Relaxed structures: ThOSe

In ThOSe, one Se atom in 8 was replaced by S, As or Te. All runs used one cell of 24 atoms, in which the atoms and the lattice relaxed.

ThOSe (P4/nmm), relaxed in r2SCAN:
{"group": "P4/nmm", "origin": 2, "cell": {"a": 4.039, "c": 7.069}, "sites": [["O", "2a", 0.25, 0.75, 0], ["Se", "2c", 0.25, 0.25, 0.6384], ["Th", "2c", 0.25, 0.25, 0.1877]]}

ThOSe (P4/nmm), relaxed in r2SCAN+rVV10:
{"group": "P4/nmm", "origin": 2, "cell": {"a": 4.028, "c": 7.032}, "sites": [["O", "2a", 0.25, 0.75, 0], ["Se", "2c", 0.25, 0.25, 0.638], ["Th", "2c", 0.25, 0.25, 0.1882]]}

S substituting for Se in ThOSe (P4/nmm), 1 in 8, relaxed in r2SCAN:
{"group": "I4mm", "cell": {"a": 8.06, "c": 14.085}, "sites": [["O", "8d", 0, 0.2496, 0.5001], ["O", "8d", 0, 0.2502, 0.9995], ["S", "2a", 0, 0, 0.3242], ["Se", "2a", 0, 0, 0.8186], ["Se", "4b", 0, 0.5, 0.3188], ["Se", "8c", 0.2489, 0.2489, 0.1812], ["Th", "2a", 0, 0, 0.0947], ["Th", "2a", 0, 0, 0.5944], ["Th", "4b", 0, 0.5, 0.0934], ["Th", "8c", 0.2485, 0.2485, 0.4051]]}

S substituting for Se in ThOSe (P4/nmm), 1 in 8, relaxed in PBEsol:
{"group": "I4mm", "cell": {"a": 7.978, "c": 13.918}, "sites": [["O", "8d", 0, 0.2495, 0.5], ["O", "8d", 0, 0.2501, 0.9996], ["S", "2a", 0, 0, 0.3223], ["Se", "2a", 0, 0, 0.8175], ["Se", "4b", 0, 0.5, 0.3174], ["Se", "8c", 0.2492, 0.2492, 0.1824], ["Th", "2a", 0, 0, 0.0957], ["Th", "2a", 0, 0, 0.5948], ["Th", "4b", 0, 0.5, 0.0937], ["Th", "8c", 0.2486, 0.2486, 0.4049]]}

S substituting for Se in ThOSe (P4/nmm), 1 in 8, relaxed in r2SCAN+rVV10:
{"group": "I4mm", "cell": {"a": 8.039, "c": 14.005}, "sites": [["O", "8d", 0, 0.2495, 0.5], ["O", "8d", 0, 0.2502, 0.9996], ["S", "2a", 0, 0, 0.3234], ["Se", "2a", 0, 0, 0.8185], ["Se", "4b", 0, 0.5, 0.3186], ["Se", "8c", 0.249, 0.249, 0.1814], ["Th", "2a", 0, 0, 0.0953], ["Th", "2a", 0, 0, 0.5948], ["Th", "4b", 0, 0.5, 0.0937], ["Th", "8c", 0.2485, 0.2485, 0.4048]]}

As substituting for Se in ThOSe (P4/nmm), 1 in 8, spin-polarized, relaxed in r2SCAN:
{"group": "I4mm", "cell": {"a": 8.066, "c": 14.242}, "sites": [["As", "2a", 0, 0, 0.3269], ["O", "8d", 0, 0.2492, 0.5019], ["O", "8d", 0, 0.2505, 0.999], ["Se", "2a", 0, 0, 0.8182], ["Se", "4b", 0, 0.5, 0.3193], ["Se", "8c", 0.246, 0.246, 0.1811], ["Th", "2a", 0, 0, 0.0885], ["Th", "2a", 0, 0, 0.594], ["Th", "4b", 0, 0.5, 0.093], ["Th", "8c", 0.2495, 0.2495, 0.4049]]}

As substituting for Se in ThOSe (P4/nmm), 1 in 8, spin-polarized, relaxed in PBEsol (doubtful):
{"group": "I4mm", "cell": {"a": 7.983, "c": 14.013}, "sites": [["As", "2a", 0, 0, 0.3182], ["O", "8d", 0, 0.2505, 0.5014], ["O", "8d", 0, 0.2508, 0.9997], ["Se", "2a", 0, 0, 0.8169], ["Se", "4b", 0, 0.5, 0.3176], ["Se", "8c", 0.2485, 0.2485, 0.1827], ["Th", "2a", 0, 0, 0.0933], ["Th", "2a", 0, 0, 0.5929], ["Th", "4b", 0, 0.5, 0.0936], ["Th", "8c", 0.2492, 0.2492, 0.4053]]}

As substituting for Se in ThOSe (P4/nmm), 1 in 8, spin-polarized, relaxed in r2SCAN+rVV10:
{"group": "I4mm", "cell": {"a": 8.044, "c": 14.15}, "sites": [["As", "2a", 0, 0, 0.3255], ["O", "8d", 0, 0.2493, 0.5018], ["O", "8d", 0, 0.2506, 0.9991], ["Se", "2a", 0, 0, 0.818], ["Se", "4b", 0, 0.5, 0.319], ["Se", "8c", 0.2464, 0.2464, 0.1814], ["Th", "2a", 0, 0, 0.0896], ["Th", "2a", 0, 0, 0.5944], ["Th", "4b", 0, 0.5, 0.0933], ["Th", "8c", 0.2494, 0.2494, 0.4047]]}

Te substituting for Se in ThOSe (P4/nmm), 1 in 8, relaxed in r2SCAN:
{"group": "I4mm", "cell": {"a": 8.098, "c": 14.355}, "sites": [["O", "8d", 0, 0.2501, 0.0006], ["O", "8d", 0, 0.2509, 0.5001], ["Se", "2a", 0, 0, 0.821], ["Se", "4b", 0, 0.5, 0.3203], ["Se", "8c", 0.2481, 0.2481, 0.6795], ["Te", "2a", 0, 0, 0.3127], ["Th", "2a", 0, 0, 0.09], ["Th", "2a", 0, 0, 0.5922], ["Th", "4b", 0, 0.5, 0.0944], ["Th", "8c", 0.2478, 0.2478, 0.9085]]}

Te substituting for Se in ThOSe (P4/nmm), 1 in 8, relaxed in PBEsol:
{"group": "I4mm", "cell": {"a": 8.016, "c": 14.154}, "sites": [["O", "8d", 0, 0.2503, 0.0005], ["O", "8d", 0, 0.251, 0.5003], ["Se", "2a", 0, 0, 0.819], ["Se", "4b", 0, 0.5, 0.3186], ["Se", "8c", 0.2485, 0.2485, 0.6814], ["Te", "2a", 0, 0, 0.3119], ["Th", "2a", 0, 0, 0.0899], ["Th", "2a", 0, 0, 0.5925], ["Th", "4b", 0, 0.5, 0.0948], ["Th", "8c", 0.2479, 0.2479, 0.9078]]}

Te substituting for Se in ThOSe (P4/nmm), 1 in 8, relaxed in r2SCAN+rVV10:
{"group": "I4mm", "cell": {"a": 8.078, "c": 14.255}, "sites": [["O", "8d", 0, 0.2501, 0.0005], ["O", "8d", 0, 0.251, 0.5002], ["Se", "2a", 0, 0, 0.8204], ["Se", "4b", 0, 0.5, 0.3199], ["Se", "8c", 0.2483, 0.2483, 0.6799], ["Te", "2a", 0, 0, 0.3128], ["Th", "2a", 0, 0, 0.0901], ["Th", "2a", 0, 0, 0.5926], ["Th", "4b", 0, 0.5, 0.0948], ["Th", "8c", 0.2478, 0.2478, 0.908]]}
